Relaxed structures: BiTaO4

In BiTaO4, one O atom in 16 (site 3 of 8) was replaced by P, S or Se. All runs used one cell of 24 atoms, in which the atoms and the lattice relaxed.

BiTaO4 (P-1), relaxed in r2SCAN+D3(BJ):
{"group": "P-1", "cell": {"a": 5.57, "b": 7.656, "c": 7.771, "alpha": 102.71, "beta": 90.12, "gamma": 93.45}, "sites": [["Bi", "2i", 0.214, 0.169, 0.3862], ["Bi", "2i", 0.2662, 0.12, 0.881], ["O", "2i", 0.0441, 0.8474, 0.8578], ["O", "2i", 0.0601, 0.4531, 0.7825], ["O", "2i", 0.062, 0.894, 0.3276], ["O", "2i", 0.2044, 0.6698, 0.55], ["O", "2i", 0.3435, 0.6827, 0.0537], ["O", "2i", 0.4227, 0.4509, 0.2719], ["O", "2i", 0.4565, 0.1655, 0.6343], ["O", "2i", 0.4892, 0.1055, 0.1781], ["Ta", "2i", 0.2577, 0.6758, 0.3089], ["Ta", "2i", 0.2755, 0.6567, 0.8077]]}

P substituting for O (site 3 of 8) in BiTaO4 (P-1), 1 in 16, spin-polarized, relaxed in HSE06:
24
Lattice="5.7347 0.0464 0.006 -0.3996 7.9762 0.0975 -0.0103 -1.6461 7.541" pbc="T T T"
O 1.805 5.6 0.5
O 5.386 1.095 1.049
Bi 3.704 6.981 1.024
O 2.786 0.623 1.501
Ta 4.036 2.496 1.49
O 5.262 3.926 1.704
O 2.336 3.294 2.065
Ta 1.3 4.907 2.299
O 0.048 6.536 2.563
O 2.779 5.999 2.845
Bi 1.068 0.571 2.88
O 4.355 1.852 3.408
O 0.978 4.485 4.196
Bi 4.375 5.696 4.675
O 2.4 0.231 4.783
O 5.212 -0.259 5.063
Ta 3.855 1.406 5.173
O 2.999 3.059 5.454
Ta 1.505 4.278 6.072
P 0.242 2.108 6.34
O 2.801 5.685 6.268
O -0.061 5.287 6.474
Bi 1.274 -0.25 6.719
O 3.451 0.911 7.189

P substituting for O (site 3 of 8) in BiTaO4 (P-1), 1 in 16, spin-polarized, relaxed in PBEsol:
24
Lattice="5.6776 0.0377 0.0278 -0.407 7.9247 0.0872 0.0209 -1.6433 7.5184" pbc="T T T"
O 1.786 5.512 0.5
O 5.339 1.06 1.033
Bi 3.738 6.933 0.969
O 2.764 0.638 1.488
Ta 3.97 2.463 1.49
O 5.195 3.92 1.68
O 2.283 3.219 2.121
Ta 1.275 4.881 2.261
O 0.007 6.481 2.553
O 2.756 5.943 2.872
Bi 1.042 0.596 2.963
O 4.403 1.858 3.395
O 0.891 4.448 4.196
Bi 4.319 5.642 4.602
O 2.44 0.208 4.757
O 5.236 -0.242 5.009
Ta 3.873 1.41 5.166
O 3.012 3.081 5.403
Ta 1.465 4.231 6.032
O 2.744 5.668 6.283
P 0.288 2.052 6.372
O -0.091 5.243 6.532
Bi 1.338 -0.331 6.763
O 3.426 0.915 7.159

P substituting for O (site 3 of 8) in BiTaO4 (P-1), 1 in 16, spin-polarized, relaxed in r2SCAN:
24
Lattice="5.7302 0.0425 0.0109 -0.4044 7.95 0.0765 -0.0026 -1.6602 7.5433" pbc="T T T"
O 1.8 5.56 0.491
O 5.378 1.08 1.029
Bi 3.747 6.956 0.978
O 2.787 0.619 1.49
Ta 4.019 2.485 1.485
O 5.243 3.924 1.7
O 2.315 3.255 2.078
Ta 1.299 4.899 2.275
O 0.038 6.515 2.549
O 2.781 5.974 2.849
Bi 1.081 0.585 2.913
O 4.371 1.839 3.399
O 0.957 4.469 4.193
Bi 4.356 5.645 4.629
O 2.419 0.192 4.771
O 5.224 -0.278 5.046
Ta 3.87 1.385 5.167
O 3.003 3.044 5.433
Ta 1.489 4.244 6.054
P 0.251 2.078 6.342
O 2.79 5.66 6.273
O -0.077 5.254 6.498
Bi 1.291 -0.297 6.745
O 3.444 0.899 7.183

P substituting for O (site 3 of 8) in BiTaO4 (P-1), 1 in 16, spin-polarized, relaxed in r2SCAN+D3(BJ):
24
Lattice="5.706 0.0404 0.0151 -0.4051 7.8978 0.0694 0.0035 -1.6556 7.5223" pbc="T T T"
O 1.8 5.513 0.487
O 5.357 1.07 1.02
Bi 3.754 6.899 0.959
O 2.778 0.609 1.482
Ta 3.994 2.465 1.48
O 5.205 3.917 1.69
O 2.284 3.211 2.08
Ta 1.288 4.871 2.26
O 0.035 6.48 2.538
O 2.774 5.93 2.847
Bi 1.08 0.601 2.923
O 4.369 1.831 3.386
O 0.935 4.432 4.18
Bi 4.334 5.592 4.601
O 2.416 0.177 4.751
O 5.212 -0.28 5.02
Ta 3.867 1.365 5.152
O 3.006 3.034 5.405
Ta 1.483 4.208 6.029
P 0.258 2.05 6.338
O 2.777 5.631 6.258
O -0.081 5.214 6.492
Bi 1.307 -0.319 6.744
O 3.422 0.89 7.157

S substituting for O (site 3 of 8) in BiTaO4 (P-1), 1 in 16, relaxed in HSE06:
24
Lattice="5.6962 0.0526 -0.0017 -0.3879 7.8871 0.0945 -0.023 -1.6303 7.5691" pbc="T T T"
O 1.811 5.51 0.5
O 5.391 1.131 1.044
Bi 3.697 6.838 1.068
O 2.78 0.61 1.467
Ta 3.995 2.47 1.464
O 5.172 3.935 1.775
O 2.271 3.22 2.07
Ta 1.234 4.824 2.344
O 0.026 6.493 2.553
Bi 1.071 0.626 2.85
O 2.752 5.94 2.851
O 4.323 1.818 3.402
O 0.971 4.43 4.215
Bi 4.306 5.599 4.701
O 2.423 0.255 4.79
O 5.178 -0.267 5.098
Ta 3.885 1.392 5.182
O 3.045 3.076 5.477
Ta 1.498 4.175 6.136
S 0.242 2.085 6.34
O 2.714 5.657 6.26
O -0.047 5.258 6.489
Bi 1.276 -0.285 6.664
O 3.41 0.922 7.204

S substituting for O (site 3 of 8) in BiTaO4 (P-1), 1 in 16, relaxed in PBEsol:
24
Lattice="5.649 0.0474 0.0226 -0.3911 7.8506 0.0815 0.0109 -1.6331 7.5232" pbc="T T T"
O 1.796 5.434 0.5
O 5.331 1.089 1.016
Bi 3.744 6.837 0.996
O 2.745 0.621 1.45
Ta 3.943 2.453 1.475
O 5.121 3.929 1.763
O 2.227 3.155 2.123
Ta 1.238 4.825 2.279
O -0.003 6.453 2.542
Bi 1.056 0.649 2.935
O 2.745 5.898 2.863
O 4.358 1.813 3.38
O 0.911 4.419 4.209
Bi 4.278 5.556 4.609
O 2.452 0.228 4.739
O 5.201 -0.263 5.046
Ta 3.898 1.381 5.176
O 3.07 3.094 5.418
Ta 1.474 4.138 6.06
S 0.299 2.043 6.303
O 2.681 5.65 6.261
O -0.063 5.224 6.534
Bi 1.328 -0.377 6.696
O 3.395 0.931 7.155

S substituting for O (site 3 of 8) in BiTaO4 (P-1), 1 in 16, relaxed in r2SCAN:
24
Lattice="5.6958 0.0466 0.0054 -0.396 7.87 0.0692 -0.0116 -1.6503 7.553" pbc="T T T"
O 1.807 5.481 0.492
O 5.376 1.105 1.016
Bi 3.735 6.834 1.011
O 2.772 0.603 1.452
Ta 3.986 2.46 1.46
O 5.167 3.927 1.765
O 2.26 3.19 2.076
Ta 1.243 4.827 2.302
O 0.021 6.478 2.538
O 2.762 5.922 2.846
Bi 1.083 0.638 2.89
O 4.336 1.798 3.385
O 0.959 4.42 4.201
Bi 4.291 5.553 4.636
O 2.435 0.215 4.758
O 5.19 -0.295 5.075
Ta 3.894 1.362 5.173
O 3.053 3.057 5.447
Ta 1.484 4.14 6.09
O 2.707 5.635 6.248
S 0.255 2.057 6.309
O -0.054 5.236 6.498
Bi 1.284 -0.352 6.682
O 3.412 0.905 7.179

S substituting for O (site 3 of 8) in BiTaO4 (P-1), 1 in 16, relaxed in r2SCAN+D3(BJ):
24
Lattice="5.6722 0.0466 0.0099 -0.3938 7.8271 0.0626 -0.0057 -1.6472 7.5268" pbc="T T T"
O 1.808 5.439 0.488
O 5.353 1.097 1.004
Bi 3.746 6.796 0.991
O 2.759 0.596 1.442
Ta 3.964 2.448 1.457
O 5.132 3.923 1.758
O 2.235 3.155 2.079
Ta 1.24 4.811 2.283
O 0.02 6.451 2.525
O 2.757 5.888 2.841
Bi 1.083 0.653 2.898
O 4.332 1.79 3.369
O 0.942 4.393 4.188
Bi 4.274 5.506 4.606
O 2.432 0.2 4.733
O 5.178 -0.299 5.052
Ta 3.889 1.342 5.158
O 3.057 3.049 5.417
Ta 1.479 4.108 6.06
O 2.697 5.61 6.231
S 0.263 2.035 6.295
O -0.056 5.201 6.492
Bi 1.296 -0.376 6.676
O 3.391 0.901 7.149

Se substituting for O (site 3 of 8) in BiTaO4 (P-1), 1 in 16, relaxed in HSE06:
24
Lattice="5.7446 0.0721 0.0007 -0.3646 7.9462 0.0899 -0.0255 -1.6482 7.5804" pbc="T T T"
O 1.868 5.62 0.493
O 5.417 1.154 1.082
Bi 3.71 6.921 1.055
O 2.751 0.614 1.454
Ta 4.058 2.519 1.486
O 5.226 3.959 1.843
O 2.313 3.284 2.017
Ta 1.301 4.888 2.319
O 0.066 6.526 2.568
O 2.802 5.988 2.844
Bi 1.056 0.596 2.865
O 4.27 1.831 3.387
O 1.056 4.479 4.199
Bi 4.435 5.682 4.691
O 2.401 0.229 4.814
O 5.183 -0.232 5.037
Ta 3.878 1.352 5.166
O 3.045 3.052 5.492
Ta 1.585 4.247 6.092
O 2.824 5.696 6.269
O 0.029 5.332 6.446
Se 0.193 2.127 6.46
Bi 1.379 -0.285 6.759
O 3.405 0.863 7.212

Se substituting for O (site 3 of 8) in BiTaO4 (P-1), 1 in 16, relaxed in PBEsol:
24
Lattice="5.6868 0.0613 0.0335 -0.3749 7.9106 0.07 0.0211 -1.657 7.528" pbc="T T T"
O 1.834 5.541 0.492
O 5.358 1.101 1.043
Bi 3.762 6.928 0.987
O 2.727 0.636 1.445
Ta 3.999 2.493 1.492
O 5.183 3.947 1.829
O 2.279 3.225 2.082
Ta 1.297 4.884 2.249
O 0.027 6.49 2.549
O 2.796 5.948 2.853
Bi 1.027 0.62 2.982
O 4.322 1.806 3.369
O 0.983 4.479 4.189
Bi 4.384 5.622 4.579
O 2.433 0.185 4.756
O 5.212 -0.245 4.987
Ta 3.878 1.341 5.165
O 3.074 3.072 5.416
Ta 1.55 4.21 6.018
O 2.775 5.689 6.265
Se 0.277 2.063 6.383
O -0.002 5.287 6.494
Bi 1.406 -0.418 6.794
O 3.414 0.875 7.161

Se substituting for O (site 3 of 8) in BiTaO4 (P-1), 1 in 16, relaxed in r2SCAN:
24
Lattice="5.7395 0.0658 0.0113 -0.3726 7.9251 0.0651 -0.0095 -1.6665 7.562" pbc="T T T"
O 1.859 5.586 0.486
Bi 3.759 6.917 1.005
O 5.403 1.126 1.05
O 2.749 0.608 1.444
Ta 4.044 2.506 1.482
O 5.219 3.949 1.835
O 2.3 3.25 2.032
Ta 1.311 4.888 2.278
O 0.058 6.512 2.553
O 2.817 5.966 2.838
Bi 1.068 0.612 2.911
O 4.287 1.802 3.373
O 1.038 4.476 4.187
Bi 4.42 5.626 4.627
O 2.413 0.184 4.782
O 5.199 -0.262 5.019
Ta 3.882 1.323 5.161
O 3.055 3.037 5.454
Ta 1.573 4.215 6.052
O 2.814 5.675 6.259
Se 0.215 2.097 6.413
O 0.018 5.308 6.458
Bi 1.372 -0.36 6.773
O 3.415 0.852 7.188

Se substituting for O (site 3 of 8) in BiTaO4 (P-1), 1 in 16, relaxed in r2SCAN+D3(BJ):
24
Lattice="5.7131 0.0652 0.0173 -0.3711 7.8797 0.0571 -0.0013 -1.664 7.5352" pbc="T T T"
O 1.858 5.542 0.482
O 5.38 1.115 1.034
Bi 3.773 6.876 0.986
O 2.742 0.604 1.436
Ta 4.019 2.491 1.477
O 5.185 3.943 1.832
O 2.275 3.212 2.039
Ta 1.306 4.869 2.258
O 0.057 6.485 2.537
O 2.812 5.93 2.833
Bi 1.068 0.63 2.921
O 4.291 1.785 3.359
O 1.019 4.453 4.174
Bi 4.398 5.573 4.595
O 2.408 0.168 4.753
O 5.188 -0.272 5.001
Ta 3.874 1.303 5.146
O 3.059 3.03 5.417
Ta 1.566 4.181 6.023
O 2.801 5.649 6.242
Se 0.225 2.074 6.394
O 0.011 5.269 6.454
Bi 1.371 -0.389 6.763
O 3.401 0.852 7.158
